Relaxed structures from a DFT study of interstitial As in WSe2 (P63/mmc)

They can include metastable forms and reference structures, such as a clean host or a free molecule. Learned potentials proposed many of the starting structures, and made any amorphous part.

A periodic cell (AsSe36W18, charge -3), relaxed in r2SCAN+rVV10:
55
Lattice="9.9001 0 0 4.95 8.5737 0 0 0 13.1509" pbc="T T T"
Se 1.669 0.965 1.796
Se 4.954 0.987 1.775
Se 8.234 0.958 1.799
Se 3.328 3.812 1.784
Se 6.586 3.806 1.791
Se 9.904 3.796 1.764
Se 4.945 6.666 1.791
Se 8.239 6.681 1.764
Se 11.562 6.681 1.773
W 11.556 4.743 3.423
W 8.244 4.755 3.425
W 9.887 7.651 3.418
W 3.311 1.918 3.489
W 6.583 1.921 3.498
W 9.9 1.903 3.462
W 4.958 4.747 3.504
W 6.588 7.62 3.46
W 13.208 7.622 3.465
Se 1.653 0.954 5.123
Se 4.947 0.953 5.129
Se 8.252 0.959 5.124
Se 3.292 3.822 5.127
Se 6.624 3.824 5.131
Se 9.904 3.829 5.093
Se 4.952 6.674 5.13
Se 8.268 6.667 5.081
Se 11.524 6.662 5.08
Se 9.898 1.9 8.017
Se 8.226 4.751 8.014
Se 11.558 4.752 8.017
Se 6.597 7.614 8.02
Se 9.902 7.62 8.015
Se 13.197 7.619 8.019
Se 3.325 1.911 8.064
Se 6.581 1.906 8.063
Se 4.946 4.744 8.052
W 9.892 3.83 9.642
W 8.265 6.653 9.647
W 1.643 0.95 9.68
W 4.962 0.922 9.726
W 8.259 0.951 9.684
W 3.293 3.83 9.721
W 6.606 3.818 9.72
W 4.948 6.672 9.682
W 11.541 6.656 9.655
Se 9.904 1.911 11.348
Se 6.614 7.615 11.347
Se 3.288 1.892 11.371
Se 6.611 1.892 11.38
Se 4.946 4.777 11.38
Se 8.264 4.769 11.353
Se 11.523 4.763 11.361
Se 9.896 7.586 11.369
Se 13.182 7.609 11.352
As 14.847 8.572 13.148

A periodic cell (AsSe36W18, charge -1), relaxed in r2SCAN+rVV10:
55
Lattice="9.9001 0 0 4.95 8.5737 0 0 0 13.1509" pbc="T T T"
Se 9.899 3.818 1.436
Se 1.676 0.934 1.457
Se 4.946 0.938 1.505
Se 8.225 0.929 1.457
Se 3.333 3.79 1.47
Se 6.57 3.782 1.469
Se 4.953 6.644 1.492
Se 8.258 6.692 1.452
Se 11.543 6.686 1.454
W 3.29 1.896 3.148
W 6.599 1.889 3.147
W 9.895 1.862 3.073
W 8.196 4.792 3.073
W 11.595 4.785 3.076
W 6.614 7.603 3.123
W 13.185 7.598 3.124
W 4.951 4.734 3.156
W 9.896 7.596 3.153
Se 9.897 3.88 4.576
Se 1.637 0.926 4.766
Se 4.949 0.94 4.819
Se 8.262 0.921 4.764
Se 3.285 3.809 4.815
Se 6.622 3.801 4.813
Se 4.954 6.663 4.801
Se 8.24 6.654 4.805
Se 11.56 6.651 4.806
Se 9.895 2.555 6.718
Se 3.272 1.876 8.382
Se 6.62 1.866 8.382
Se 4.951 4.744 8.381
Se 8.288 4.734 8.424
Se 11.508 4.738 8.425
Se 6.606 7.607 8.389
Se 9.89 7.588 8.405
Se 13.19 7.617 8.387
As 9.905 1.851 8.784
W 4.947 0.959 10.042
W 3.295 3.791 10.043
W 6.615 3.781 10.044
W 4.95 6.669 10.042
W 1.751 0.867 10.139
W 8.159 0.877 10.138
W 8.22 6.636 10.071
W 11.574 6.646 10.066
W 9.9 3.889 10.184
Se 3.343 1.912 11.74
Se 6.551 1.902 11.741
Se 9.901 1.861 11.75
Se 4.952 4.744 11.677
Se 9.894 7.608 11.69
Se 8.187 4.762 11.765
Se 11.608 4.77 11.762
Se 6.59 7.547 11.754
Se 13.203 7.554 11.752

A periodic cell (AsSe36W18, charge +1), relaxed in r2SCAN+rVV10:
55
Lattice="9.9001 0 0 4.95 8.5737 0 0 0 13.1509" pbc="T T T"
As 2.802 2.241 0.163
Se 4.965 0.937 1.812
Se 8.245 0.947 1.774
Se 6.624 3.804 1.766
Se 9.909 3.811 1.757
Se 4.975 6.658 1.77
Se 8.276 6.656 1.766
Se 11.545 6.674 1.77
Se 1.592 0.889 1.857
Se 3.326 3.902 1.892
W 6.601 1.896 3.446
W 8.27 4.748 3.43
W 13.211 7.596 3.425
W 3.316 1.887 3.478
W 9.873 1.93 3.451
W 5.016 4.777 3.466
W 11.508 4.777 3.463
W 6.622 7.56 3.46
W 9.913 7.614 3.458
Se 1.641 0.936 5.096
Se 4.964 0.948 5.122
Se 8.251 0.929 5.093
Se 3.316 3.828 5.099
Se 6.639 3.8 5.112
Se 9.899 3.807 5.122
Se 8.276 6.642 5.112
Se 4.961 6.67 5.119
Se 11.564 6.679 5.109
Se 3.313 1.895 8.042
Se 6.639 1.921 8.047
Se 9.869 1.91 8.044
Se 4.995 4.778 8.05
Se 11.525 4.776 8.041
Se 6.6 7.577 8.048
Se 9.91 7.574 8.043
Se 8.264 4.76 8.112
Se 13.206 7.611 8.095
W 1.581 0.906 9.655
W 5.048 0.893 9.666
W 8.254 0.965 9.737
W 6.604 3.8 9.749
W 9.935 3.792 9.746
W 3.307 3.9 9.658
W 4.976 6.656 9.744
W 8.264 6.69 9.746
W 11.538 6.654 9.733
Se 3.315 1.889 11.062
Se 6.598 1.89 11.407
Se 9.908 1.879 11.392
Se 4.947 4.751 11.403
Se 8.266 4.758 11.402
Se 11.571 4.759 11.401
Se 6.601 7.628 11.403
Se 9.916 7.62 11.409
Se 13.201 7.609 11.396

A periodic cell (AsSe36W18, charge +1, atomic moments summing to 1.5 μB), relaxed in r2SCAN+rVV10:
55
Lattice="9.9001 0 0 4.95 8.5737 0 0 0 13.1509" pbc="T T T"
Se 4.951 0.964 1.746
Se 3.312 3.802 1.736
Se 6.592 3.804 1.723
Se 9.899 3.805 1.727
Se 8.251 6.667 1.722
Se 11.545 6.664 1.721
Se 1.709 0.997 1.801
Se 8.214 0.993 1.777
Se 4.955 6.678 1.752
W 3.336 1.926 3.446
W 6.567 1.93 3.433
W 9.9 1.912 3.418
W 4.956 4.742 3.404
W 8.236 4.754 3.384
W 11.551 4.752 3.386
W 6.617 7.626 3.406
W 9.893 7.615 3.389
W 13.178 7.624 3.396
Se 4.949 6.674 5.043
Se 11.543 6.659 5.047
Se 4.958 0.933 5.089
Se 1.661 0.958 5.074
Se 8.242 0.956 5.064
Se 3.305 3.835 5.079
Se 6.596 3.826 5.078
Se 9.898 3.821 5.053
Se 8.255 6.658 5.052
Se 3.307 1.915 8.097
Se 6.594 1.916 8.093
Se 9.9 1.9 8.101
Se 8.253 4.747 8.067
Se 11.544 4.738 8.065
Se 4.952 4.753 8.092
Se 6.607 7.617 8.08
Se 9.891 7.641 8.056
Se 13.188 7.615 8.07
W 1.672 0.949 9.748
W 8.232 0.948 9.738
W 9.894 3.832 9.74
W 8.283 6.643 9.711
W 11.513 6.648 9.698
W 4.949 6.662 9.727
W 4.956 0.959 9.756
W 3.299 3.821 9.759
W 6.614 3.819 9.76
Se 13.14 7.576 11.344
Se 3.305 1.909 11.423
Se 6.598 1.907 11.422
Se 9.894 1.895 11.393
Se 4.95 4.769 11.417
Se 8.257 4.769 11.421
Se 11.537 4.772 11.408
Se 6.635 7.58 11.368
Se 9.898 7.61 11.398
As 0.001 0.001 13.147

A periodic cell (AsSe36W18, charge +3), relaxed in r2SCAN+rVV10:
55
Lattice="9.9001 0 0 4.95 8.5737 0 0 0 13.1509" pbc="T T T"
Se 1.658 0.966 1.732
Se 4.955 0.962 1.698
Se 8.239 0.967 1.73
Se 3.309 3.819 1.698
Se 6.601 3.821 1.683
Se 9.902 3.831 1.695
Se 4.951 6.648 1.724
Se 8.261 6.669 1.693
Se 11.546 6.669 1.696
W 3.326 1.922 3.363
W 6.569 1.932 3.362
W 9.894 1.927 3.366
W 4.954 4.728 3.373
W 8.236 4.76 3.356
W 11.554 4.761 3.357
W 6.611 7.608 3.364
W 9.896 7.626 3.356
W 13.181 7.61 3.368
Se 1.662 0.963 5.008
Se 4.955 0.963 5.031
Se 8.242 0.964 5.011
Se 3.308 3.813 5.038
Se 6.604 3.815 5.042
Se 9.902 3.826 5.02
Se 4.954 6.664 5.016
Se 8.257 6.672 5.02
Se 11.549 6.671 5.023
Se 3.302 1.903 8.122
Se 6.593 1.902 8.123
Se 9.897 1.909 8.127
Se 4.948 4.749 8.124
Se 8.247 4.759 8.103
Se 11.541 4.759 8.106
Se 6.607 7.61 8.132
Se 9.895 7.611 8.113
Se 13.187 7.61 8.138
W 4.955 0.947 9.788
W 1.668 0.963 9.777
W 8.239 0.968 9.78
W 3.296 3.814 9.788
W 6.613 3.814 9.788
W 9.896 3.843 9.772
W 4.958 6.647 9.779
W 8.28 6.643 9.782
W 11.522 6.649 9.782
Se 3.305 1.905 11.447
Se 9.902 1.923 11.422
Se 4.948 4.743 11.45
Se 11.539 4.754 11.447
Se 6.613 7.611 11.415
Se 9.894 7.611 11.447
Se 13.19 7.61 11.408
Se 6.589 1.905 11.451
Se 8.248 4.753 11.461
As 14.841 8.568 13.149

A periodic cell (AsSe36W18, charge -2, atomic moments summing to 0.7 μB), relaxed in r2SCAN+rVV10:
55
Lattice="9.9001 0 0 4.95 8.5737 0 0 0 13.1509" pbc="T T T"
Se 1.689 0.981 1.813
Se 4.95 0.983 1.777
Se 8.24 0.964 1.795
Se 3.32 3.808 1.78
Se 6.582 3.802 1.78
Se 9.901 3.799 1.762
Se 4.95 6.664 1.792
Se 8.239 6.678 1.759
Se 11.552 6.675 1.763
W 11.55 4.746 3.421
W 8.239 4.755 3.416
W 9.885 7.639 3.418
W 13.197 7.622 3.445
W 3.318 1.924 3.495
W 6.583 1.918 3.484
W 9.913 1.905 3.458
W 4.952 4.744 3.485
W 6.603 7.633 3.453
Se 4.955 0.944 5.125
Se 1.658 0.957 5.126
Se 8.255 0.956 5.108
Se 3.29 3.831 5.124
Se 6.612 3.819 5.117
Se 9.898 3.829 5.088
Se 4.952 6.677 5.107
Se 8.263 6.663 5.08
Se 11.526 6.661 5.076
Se 9.897 1.897 8.038
Se 11.56 4.743 8.02
Se 8.238 4.755 8.028
Se 6.595 7.618 8.036
Se 9.894 7.63 8.019
Se 13.191 7.616 8.017
Se 3.323 1.912 8.068
Se 6.587 1.911 8.065
Se 4.952 4.745 8.057
W 11.532 6.65 9.648
W 4.964 0.935 9.726
W 8.247 0.94 9.691
W 1.653 0.951 9.7
W 3.299 3.828 9.724
W 6.61 3.818 9.728
W 9.898 3.83 9.66
W 4.937 6.669 9.686
W 8.266 6.656 9.66
Se 6.609 7.61 11.35
Se 13.161 7.593 11.331
Se 3.298 1.898 11.382
Se 6.61 1.896 11.385
Se 9.9 1.91 11.351
Se 4.949 4.775 11.382
Se 8.267 4.772 11.364
Se 11.529 4.766 11.364
Se 9.9 7.59 11.367
As 14.848 8.573 13.148

A periodic cell (AsSe36W18, atomic moments summing to 0.8 μB), relaxed in r2SCAN+rVV10:
55
Lattice="9.9001 0 0 4.95 8.5737 0 0 0 13.1509" pbc="T T T"
Se 1.657 0.943 1.48
Se 4.946 0.935 1.5
Se 8.24 0.938 1.484
Se 3.326 3.799 1.48
Se 6.583 3.796 1.481
Se 9.902 3.817 1.477
Se 4.954 6.64 1.487
Se 8.258 6.677 1.47
Se 11.539 6.673 1.468
W 3.3 1.899 3.146
W 6.583 1.899 3.146
W 9.897 1.888 3.124
W 8.21 4.784 3.115
W 11.588 4.778 3.112
W 6.608 7.591 3.129
W 13.191 7.58 3.127
W 4.951 4.74 3.163
W 9.895 7.6 3.161
Se 8.214 0.894 4.747
Se 9.904 3.906 4.676
Se 1.674 0.905 4.757
Se 4.946 0.945 4.822
Se 3.297 3.805 4.824
Se 6.61 3.801 4.825
Se 4.954 6.657 4.813
Se 8.239 6.662 4.819
Se 11.559 6.657 4.816
Se 9.807 2.221 6.686
Se 3.282 1.884 8.372
Se 6.616 1.876 8.378
Se 4.956 4.756 8.377
Se 8.267 4.753 8.383
Se 11.53 4.75 8.382
Se 6.608 7.624 8.371
Se 9.894 7.604 8.389
Se 13.193 7.636 8.374
As 9.911 1.858 8.825
W 4.95 0.973 10.035
W 3.291 3.796 10.027
W 6.627 3.786 10.032
W 8.221 6.644 10.045
W 11.581 6.65 10.039
W 4.954 6.692 10.029
W 1.78 0.873 10.134
W 8.139 0.887 10.137
W 9.901 3.926 10.136
Se 3.351 1.928 11.741
Se 6.549 1.916 11.745
Se 9.907 1.889 11.724
Se 4.955 4.758 11.656
Se 8.204 4.774 11.745
Se 11.599 4.777 11.739
Se 6.6 7.553 11.745
Se 9.898 7.609 11.67
Se 13.197 7.562 11.742

A periodic cell (AsSe36W18, charge +2, atomic moments summing to 0.8 μB), relaxed in r2SCAN+rVV10:
55
Lattice="9.9001 0 0 4.95 8.5737 0 0 0 13.1509" pbc="T T T"
Se 4.948 0.96 1.728
Se 3.307 3.807 1.723
Se 6.596 3.811 1.708
Se 9.899 3.812 1.72
Se 4.957 6.67 1.747
Se 8.249 6.669 1.714
Se 11.549 6.669 1.711
Se 1.68 0.989 1.794
Se 8.244 0.986 1.774
W 3.331 1.924 3.417
W 6.57 1.926 3.399
W 9.901 1.924 3.421
W 4.952 4.735 3.392
W 8.237 4.758 3.377
W 11.551 4.759 3.377
W 6.613 7.62 3.403
W 9.895 7.617 3.377
W 13.182 7.618 3.393
Se 4.949 6.663 5.041
Se 8.257 6.662 5.045
Se 11.544 6.664 5.041
Se 4.957 0.944 5.064
Se 1.665 0.959 5.065
Se 8.238 0.958 5.054
Se 3.304 3.825 5.064
Se 6.596 3.817 5.062
Se 9.899 3.831 5.051
Se 3.305 1.91 8.104
Se 6.593 1.912 8.099
Se 9.901 1.91 8.103
Se 4.951 4.743 8.094
Se 11.545 4.748 8.08
Se 8.253 4.757 8.083
Se 6.612 7.616 8.09
Se 9.892 7.63 8.08
Se 13.185 7.614 8.08
W 8.237 0.955 9.741
W 4.949 6.65 9.723
W 8.279 6.649 9.746
W 11.518 6.649 9.727
W 1.667 0.956 9.752
W 4.955 0.957 9.768
W 3.299 3.815 9.767
W 6.613 3.816 9.767
W 9.897 3.838 9.753
Se 13.17 7.584 11.349
Se 3.301 1.905 11.433
Se 6.601 1.904 11.43
Se 9.893 1.904 11.398
Se 4.951 4.761 11.424
Se 8.253 4.763 11.436
Se 11.543 4.766 11.421
Se 6.606 7.588 11.371
Se 9.901 7.614 11.417
As 14.846 8.572 13.148

A periodic cell (AsSe76W38, atomic moments summing to 0.8 μB), relaxed in r2SCAN+rVV10:
115
Lattice="-11.5501 -8.5737 0 -13.2001 5.7158 0 -6.6001 0 -13.1509" pbc="T T T"
Se -16.476 -7.635 -11.53
Se -21.494 -4.751 -11.508
Se -14.808 -4.755 -11.514
Se -18.151 -4.731 -11.536
Se -26.37 -1.912 -11.465
Se -19.819 -1.857 -11.49
Se -16.49 -1.852 -11.492
Se -9.932 -1.936 -11.475
Se -11.582 0.945 -11.464
Se -8.273 0.933 -11.522
Se -18.15 0.958 -11.453
Se -19.798 3.774 -11.505
Se -16.473 3.789 -11.471
Se -24.755 -4.762 -11.443
Se -23.108 -1.894 -11.442
Se -13.201 -1.9 -11.446
Se -24.746 0.947 -11.445
Se -21.464 0.953 -11.449
Se -14.849 0.962 -11.444
W -18.146 -6.673 -9.9
W -14.835 -6.662 -9.854
W -19.846 -3.779 -9.879
W -16.454 -3.774 -9.886
W -8.258 -0.995 -9.862
W -9.922 1.92 -9.851
W -18.142 4.74 -9.86
W -26.404 -3.809 -9.789
W -23.104 -3.807 -9.79
W -13.2 -3.811 -9.795
W -18.154 -0.951 -9.805
W -11.551 -0.955 -9.791
W -24.752 -0.95 -9.777
W -21.456 -0.943 -9.787
W -14.851 -0.94 -9.789
W -23.107 1.902 -9.782
W -19.805 1.902 -9.798
W -16.501 1.905 -9.784
W -13.208 1.909 -9.779
Se -16.479 -7.646 -8.253
Se -18.138 -4.674 -8.336
Se -8.284 0.907 -8.271
Se -21.432 -4.766 -8.159
Se -14.871 -4.766 -8.167
Se -19.805 -1.917 -8.151
Se -16.5 -1.914 -8.153
Se -19.799 3.823 -8.166
Se -11.56 -4.759 -8.114
Se -26.425 -1.894 -8.135
Se -23.1 -1.906 -8.115
Se -13.201 -1.905 -8.124
Se -9.889 -1.9 -8.137
Se -18.158 0.947 -8.128
Se -21.449 0.958 -8.117
Se -14.854 0.956 -8.111
Se -11.536 0.964 -8.139
Se -16.52 3.821 -8.137
Se -13.203 3.82 -8.116
Se -18.339 -6.382 -6.34
Se -11.553 -6.672 -4.786
Se -23.064 -3.823 -4.757
Se -13.226 -3.818 -4.761
Se -9.898 -3.791 -4.786
Se -21.43 -0.952 -4.78
Se -18.147 -0.964 -4.752
Se -14.855 -0.961 -4.784
Se -11.532 -0.937 -4.757
Se -19.793 1.942 -4.76
Se -16.503 1.921 -4.787
Se -13.182 1.909 -4.784
Se -14.856 4.775 -4.764
Se -14.888 -6.674 -4.701
Se -19.764 -3.82 -4.676
Se -16.536 -3.833 -4.685
Se -8.238 -0.902 -4.691
Se -4.955 -0.906 -4.702
Se -9.859 1.899 -4.685
As -6.593 1.884 -4.197
W -13.186 -7.606 -3.09
W -14.848 -4.76 -3.051
W -11.542 -4.762 -3.125
W -8.252 -4.755 -3.122
W -23.09 -1.892 -3.121
W -19.81 -1.888 -3.07
W -16.479 -1.894 -3.079
W -13.198 -1.894 -3.116
W -9.892 -1.914 -3.084
W -6.593 -1.897 -3.052
W -18.14 0.958 -3.114
W -14.847 0.957 -3.131
W -11.559 0.971 -3.079
W -16.499 3.801 -3.09
W -13.199 3.813 -3.117
W -21.442 -4.758 -3.041
W -18.153 -4.626 -2.897
W -8.377 0.894 -2.898
W -4.817 0.886 -2.913
Se -11.523 -6.657 -1.455
Se -9.905 -3.828 -1.451
Se -16.484 1.887 -1.452
Se -13.228 1.915 -1.45
Se -23.128 -3.785 -1.443
Se -13.166 -3.789 -1.446
Se -6.598 -3.837 -1.445
Se -11.56 -0.954 -1.441
Se -21.467 -0.923 -1.444
Se -18.139 -0.926 -1.434
Se -14.826 -0.924 -1.448
Se -14.834 4.76 -1.446
Se -14.749 -6.635 -1.341
Se -19.867 -3.735 -1.325
Se -16.427 -3.737 -1.336
Se -8.267 -1.044 -1.338
Se -4.92 -1.045 -1.342
Se -9.997 1.94 -1.326
Se -6.594 1.904 -1.303

A periodic cell (AsSe76W38, charge -1), relaxed in r2SCAN+rVV10:
115
Lattice="-11.5501 -8.5737 0 -13.2001 5.7158 0 -6.6001 0 -13.1509" pbc="T T T"
Se -18.149 -4.726 -11.581
Se -16.465 -7.643 -11.547
Se -21.501 -4.756 -11.516
Se -14.795 -4.756 -11.523
Se -26.364 -1.907 -11.458
Se -9.927 -1.928 -11.464
Se -19.818 -1.831 -11.511
Se -16.486 -1.832 -11.508
Se -11.58 0.945 -11.459
Se -8.278 0.926 -11.544
Se -19.8 3.784 -11.496
Se -16.469 3.793 -11.462
Se -24.756 -4.758 -11.437
Se -23.108 -1.885 -11.439
Se -13.195 -1.896 -11.441
Se -24.738 0.955 -11.438
Se -21.463 0.968 -11.445
Se -18.147 0.975 -11.449
Se -14.845 0.971 -11.437
W -18.148 -6.679 -9.936
W -14.842 -6.661 -9.856
W -19.843 -3.762 -9.922
W -16.454 -3.764 -9.923
W -8.259 -0.967 -9.855
W -9.903 1.91 -9.854
W -18.139 4.751 -9.857
W -26.399 -3.803 -9.781
W -23.099 -3.802 -9.793
W -13.198 -3.808 -9.793
W -24.748 -0.942 -9.77
W -21.451 -0.934 -9.79
W -18.151 -0.942 -9.815
W -14.849 -0.936 -9.788
W -11.547 -0.949 -9.783
W -23.103 1.911 -9.77
W -19.804 1.91 -9.792
W -16.496 1.911 -9.775
W -13.2 1.915 -9.772
Se -18.149 -4.674 -8.406
Se -16.503 -7.627 -8.254
Se -8.241 0.947 -8.252
Se -21.408 -4.76 -8.179
Se -14.891 -4.759 -8.178
Se -19.797 -1.922 -8.165
Se -16.504 -1.923 -8.165
Se -19.797 3.838 -8.163
Se -11.561 -4.752 -8.104
Se -26.43 -1.884 -8.13
Se -23.091 -1.903 -8.114
Se -13.203 -1.902 -8.12
Se -9.881 -1.883 -8.127
Se -18.156 0.947 -8.124
Se -21.443 0.961 -8.11
Se -14.849 0.957 -8.104
Se -11.519 0.971 -8.133
Se -16.52 3.831 -8.129
Se -13.193 3.826 -8.11
Se -18.142 -6.183 -6.296
Se -11.56 -6.676 -4.79
Se -23.062 -3.828 -4.76
Se -13.238 -3.823 -4.76
Se -9.898 -3.797 -4.792
Se -21.424 -0.967 -4.778
Se -14.867 -0.971 -4.779
Se -11.532 -0.939 -4.764
Se -19.793 1.934 -4.762
Se -16.508 1.914 -4.788
Se -13.184 1.906 -4.792
Se -14.867 4.777 -4.765
Se -14.907 -6.676 -4.686
Se -18.149 -0.982 -4.739
Se -8.232 -0.897 -4.695
Se -4.963 -0.898 -4.694
Se -9.841 1.898 -4.687
Se -19.738 -3.846 -4.649
Se -16.561 -3.845 -4.65
As -6.598 1.887 -4.197
W -13.192 -7.606 -3.087
W -11.545 -4.766 -3.129
W -8.255 -4.764 -3.126
W -23.096 -1.898 -3.123
W -19.814 -1.9 -3.054
W -16.481 -1.898 -3.055
W -13.199 -1.896 -3.117
W -9.89 -1.917 -3.092
W -6.598 -1.905 -3.051
W -18.143 0.95 -3.111
W -14.848 0.954 -3.133
W -11.558 0.971 -3.088
W -16.508 3.795 -3.09
W -13.204 3.809 -3.123
W -21.445 -4.761 -3.035
W -14.854 -4.758 -3.036
W -8.366 0.882 -2.892
W -4.832 0.881 -2.891
W -18.149 -4.642 -2.842
Se -11.526 -6.659 -1.456
Se -9.905 -3.831 -1.458
Se -16.486 1.882 -1.452
Se -13.227 1.914 -1.455
Se -23.138 -3.789 -1.445
Se -13.16 -3.788 -1.445
Se -6.601 -3.845 -1.446
Se -11.557 -0.954 -1.449
Se -21.477 -0.926 -1.442
Se -18.146 -0.928 -1.419
Se -14.819 -0.919 -1.443
Se -14.839 4.754 -1.45
Se -14.751 -6.638 -1.333
Se -19.886 -3.74 -1.303
Se -16.414 -3.736 -1.305
Se -8.269 -1.058 -1.337
Se -4.925 -1.06 -1.334
Se -10 1.934 -1.33
Se -6.6 1.882 -1.272

A periodic cell (AsSe76W38, charge +1, atomic moments summing to 1.5 μB), relaxed in r2SCAN+rVV10:
115
Lattice="-11.5501 -8.5737 0 -13.2001 5.7158 0 -6.6001 0 -13.1509" pbc="T T T"
Se -24.753 -4.751 -11.476
Se -21.457 -4.76 -11.457
Se -18.144 -4.768 -11.456
Se -14.831 -4.758 -11.461
Se -26.395 -1.886 -11.46
Se -23.101 -1.903 -11.493
Se -19.797 -1.917 -11.494
Se -16.49 -1.917 -11.495
Se -13.186 -1.893 -11.49
Se -9.89 -1.878 -11.476
Se -24.74 0.964 -11.484
Se -21.449 0.954 -11.501
Se -18.146 0.952 -11.504
Se -14.852 0.964 -11.496
Se -11.548 0.975 -11.462
Se -16.502 3.838 -11.475
Se -16.446 -7.55 -11.38
Se -8.299 1.025 -11.374
Se -19.798 3.853 -11.418
W -26.399 -3.799 -9.807
W -23.101 -3.793 -9.811
W -19.798 -3.805 -9.805
W -16.489 -3.804 -9.807
W -13.186 -3.79 -9.816
W -24.732 -0.943 -9.816
W -21.447 -0.948 -9.837
W -18.142 -0.949 -9.842
W -14.848 -0.945 -9.835
W -11.547 -0.939 -9.813
W -8.275 -0.924 -9.771
W -23.085 1.92 -9.827
W -19.796 1.879 -9.824
W -16.509 1.915 -9.832
W -13.212 1.911 -9.816
W -18.12 4.792 -9.773
W -18.145 -6.636 -9.745
W -14.791 -6.624 -9.742
W -9.952 1.947 -9.74
Se -11.531 -4.748 -8.161
Se -23.084 -1.886 -8.156
Se -19.791 -1.885 -8.169
Se -16.496 -1.887 -8.167
Se -13.202 -1.887 -8.16
Se -18.148 0.945 -8.167
Se -21.443 0.95 -8.165
Se -14.866 0.954 -8.168
Se -19.797 3.802 -8.153
Se -13.2 3.815 -8.153
Se -16.469 -7.596 -8.101
Se -21.459 -4.714 -8.117
Se -18.142 -4.722 -8.121
Se -14.824 -4.711 -8.12
Se -26.351 -1.902 -8.121
Se -9.912 -1.907 -8.139
Se -11.593 0.951 -8.122
Se -8.269 0.978 -8.1
Se -16.485 3.802 -8.14
Se -23.081 -3.836 -5.051
Se -18.15 -6.673 -4.998
Se -14.865 -6.66 -5.011
Se -11.553 -6.659 -4.997
Se -19.758 -3.809 -5.029
Se -16.485 -3.812 -4.983
Se -13.202 -3.803 -4.984
Se -9.907 -3.808 -4.986
Se -21.438 -0.951 -5.012
Se -18.148 -0.971 -4.991
Se -14.855 -0.971 -4.984
Se -11.56 -0.973 -4.982
Se -8.267 -0.972 -4.995
Se -5 -0.956 -5.029
Se -19.82 1.89 -4.99
Se -16.526 1.853 -5.031
Se -13.209 1.864 -5.03
Se -9.891 1.856 -5.034
Se -14.881 4.738 -5.05
W -13.23 -7.65 -3.378
W -21.398 -4.805 -3.411
W -23.075 -1.934 -3.38
W -16.559 3.767 -3.409
W -13.205 3.778 -3.406
W -18.138 -4.769 -3.334
W -14.841 -4.772 -3.319
W -8.266 -4.778 -3.324
W -11.554 -4.737 -3.327
W -19.803 -1.919 -3.338
W -16.502 -1.913 -3.315
W -13.208 -1.909 -3.309
W -9.903 -1.91 -3.314
W -6.618 -1.915 -3.335
W -18.164 0.932 -3.335
W -14.861 0.946 -3.344
W -11.552 0.947 -3.345
W -8.249 0.935 -3.34
W -4.951 0.941 -3.344
Se -23.052 -3.883 -1.776
Se -14.905 4.692 -1.771
Se -14.849 -6.696 -1.676
Se -11.552 -6.711 -1.734
Se -19.802 -3.833 -1.689
Se -16.498 -3.822 -1.655
Se -6.61 -3.822 -1.667
Se -21.46 -0.98 -1.675
Se -18.164 -0.965 -1.661
Se -8.25 -0.955 -1.658
Se -4.955 -0.972 -1.691
Se -14.86 -0.941 -1.655
Se -11.554 -0.941 -1.657
Se -16.519 1.9 -1.69
Se -13.206 1.91 -1.694
Se -9.893 1.902 -1.694
Se -6.597 1.893 -1.675
Se -13.204 -3.81 -1.647
Se -9.902 -3.812 -1.65
As 0 0.001 0
